Tetragonal InBiS4 from first principles

InBiS4 was derived from InPS4 (I-4) by replacing P by Bi.

Method
We optimised the atoms and lattice with plane-wave PBEsol in VASP, keeping the symmetry. We then ran r2SCAN+rVV10 (VASP) on the result. For comparison we relaxed it with the machine-learned potential PET-OMAD-S and LDA (ABINIT).

Computing times, on virtual CPUs of a shared Intel Xeon server
Method | k-points | One run
PBEsol (VASP) | 6×6×6 | not given
LDA (ABINIT) | 6×6×6 | 2.1 min on 8 CPUs
r2SCAN+rVV10 (VASP) | 6×6×6 | not given
PET-OMAD-S | n/a | under 1 s on 1 CPU
One run is the wall time to compute the 6-atom cell from scratch, at fixed geometry with those k-points, plus any analysis of its bands, orbitals and charges, which differs between methods.

Spin-orbit coupling is left out of the properties listed below, though the crystal holds Bi. The formation energy's elemental references include the S8 molecule.

Structure
The crystal is tetragonal (I-4). Its primitive cell in POSCAR format:
InBiS4
1.0
-2.7627 2.7627 5.3195
2.7627 -2.7627 5.3195
2.7627 2.7627 -5.3195
Bi S In
1 4 1
Direct
0.75 0.25 0.5
0.1695 0.6167 0.0126
0.6041 0.157 0.9874
0.843 0.8305 0.4472
0.3833 0.3959 0.5528
0 0 0

In has 4 S at 2.47 Å; Bi has 4 S at 2.48 Å.

Properties
Property | Method and value
Band gap (eV) | PBEsol gives 0.62, r2SCAN+rVV10 gives 0.84, LDA gives 0.34
Formation energy (eV/atom) | PBEsol gives −0.051, PET-OMAD-S gives −0.070, LDA gives −0.120
Volume per atom (Å³) | PBEsol gives 27.07, PET-OMAD-S gives 26.95, LDA gives 25.40
Bulk modulus (GPa) | PET-OMAD-S gives 16
Harmonic-mean hole mass (m_e) | PBEsol gives 0.55
Highest TO phonon at Γ (cm⁻¹) | PBEsol gives 303, PET-OMAD-S gives 311

In PBEsol the gap is nearly direct; the valence edge is mainly S p; the conduction edge is mainly S p and Bi s.

Stability
At 0 K, PBEsol finds a vibration that is very soft or unstable.